Relaxed structures: CaVO2

In CaVO2, every Ca atom was replaced by Sr or Ba. Each began in the structure of CaVO2, and the atoms and the lattice relaxed within its symmetry.

CaVO2 (R-3m), spin-polarized, not the ground state, relaxed in PBEsol (our DFT code):
{"group": "R-3m", "cell": {"a": 3.203, "c": 15.009}, "sites": [["Ca", "3a", 0, 0, 0], ["O", "6c", 0, 0, 0.2383], ["V", "3b", 0, 0, 0.5]]}

CaVO2 (R-3m), spin-polarized, not the ground state, relaxed in LDA (Quantum ESPRESSO) (doubtful):
{"group": "R-3m", "cell": {"a": 3.095, "c": 15.135}, "sites": [["Ca", "3a", 0, 0, 0], ["O", "6c", 0, 0, 0.2386], ["V", "3b", 0, 0, 0.5]]}

CaVO2 (R-3m), spin-polarized, not the ground state, relaxed in HSE06 (our DFT code):
{"group": "R-3m", "cell": {"a": 3.259, "c": 15.241}, "sites": [["Ca", "3a", 0, 0, 0], ["O", "6c", 0, 0, 0.2416], ["V", "3b", 0, 0, 0.5]]}

CaVO2 (R-3m), spin-polarized, not the ground state, relaxed in HSEsol (our DFT code):
{"group": "R-3m", "cell": {"a": 3.23, "c": 15.031}, "sites": [["Ca", "3a", 0, 0, 0], ["O", "6c", 0, 0, 0.241], ["V", "3b", 0, 0, 0.5]]}

SrVO2 (R-3m), spin-polarized, not the ground state, relaxed in PBEsol (our DFT code):
{"group": "R-3m", "cell": {"a": 3.299, "c": 15.685}, "sites": [["O", "6c", 0, 0, 0.2314], ["Sr", "3a", 0, 0, 0], ["V", "3b", 0, 0, 0.5]]}

SrVO2 (R-3m), spin-polarized, not the ground state, relaxed in HSE06 (our DFT code):
{"group": "R-3m", "cell": {"a": 3.371, "c": 15.819}, "sites": [["O", "6c", 0, 0, 0.2355], ["Sr", "3a", 0, 0, 0], ["V", "3b", 0, 0, 0.5]]}

SrVO2 (R-3m), spin-polarized, not the ground state, relaxed in HSEsol (our DFT code):
{"group": "R-3m", "cell": {"a": 3.337, "c": 15.614}, "sites": [["O", "6c", 0, 0, 0.2347], ["Sr", "3a", 0, 0, 0], ["V", "3b", 0, 0, 0.5]]}

BaVO2 (R-3m), spin-polarized, not the ground state, relaxed in PBEsol (our DFT code):
{"group": "R-3m", "cell": {"a": 3.29, "c": 17.057}, "sites": [["Ba", "3a", 0, 0, 0], ["O", "6c", 0, 0, 0.2229], ["V", "3b", 0, 0, 0.5]]}

BaVO2 (R-3m), spin-polarized, not the ground state, relaxed in LDA (Quantum ESPRESSO) (doubtful):
{"group": "R-3m", "cell": {"a": 3.254, "c": 17.034}, "sites": [["Ba", "3a", 0, 0, 0], ["O", "6c", 0, 0, 0.2216], ["V", "3b", 0, 0, 0.5]]}

BaVO2 (R-3m), spin-polarized, not the ground state, relaxed in HSE06 (our DFT code):
{"group": "R-3m", "cell": {"a": 3.456, "c": 16.599}, "sites": [["Ba", "3a", 0, 0, 0], ["O", "6c", 0, 0, 0.2287], ["V", "3b", 0, 0, 0.5]]}

BaVO2 (R-3m), spin-polarized, not the ground state, relaxed in HSEsol (our DFT code):
{"group": "R-3m", "cell": {"a": 3.413, "c": 16.425}, "sites": [["Ba", "3a", 0, 0, 0], ["O", "6c", 0, 0, 0.2276], ["V", "3b", 0, 0, 0.5]]}

SrVO2 (R-3m), held on the lattice of CaVO2, spin-polarized, relaxed in r2SCAN (our DFT code):
{"group": "R-3m", "cell": {"a": 3.262, "c": 15.167}, "sites": [["O", "6c", 0, 0, 0.2332], ["Sr", "3a", 0, 0, 0], ["V", "3b", 0, 0, 0.5]]}

SrVO2 (R-3m), held on the lattice of CaVO2, spin-polarized, relaxed in PBEsol (our DFT code):
{"group": "R-3m", "cell": {"a": 3.203, "c": 15.009}, "sites": [["O", "6c", 0, 0, 0.2307], ["Sr", "3a", 0, 0, 0], ["V", "3b", 0, 0, 0.5]]}

SrVO2 (R-3m), held on the lattice of CaVO2, spin-polarized, relaxed in HSE06 (our DFT code):
{"group": "R-3m", "cell": {"a": 3.259, "c": 15.241}, "sites": [["O", "6c", 0, 0, 0.2343], ["Sr", "3a", 0, 0, 0], ["V", "3b", 0, 0, 0.5]]}

SrVO2 (R-3m), held on the lattice of CaVO2, spin-polarized, relaxed in HSEsol (our DFT code):
{"group": "R-3m", "cell": {"a": 3.23, "c": 15.031}, "sites": [["O", "6c", 0, 0, 0.2336], ["Sr", "3a", 0, 0, 0], ["V", "3b", 0, 0, 0.5]]}
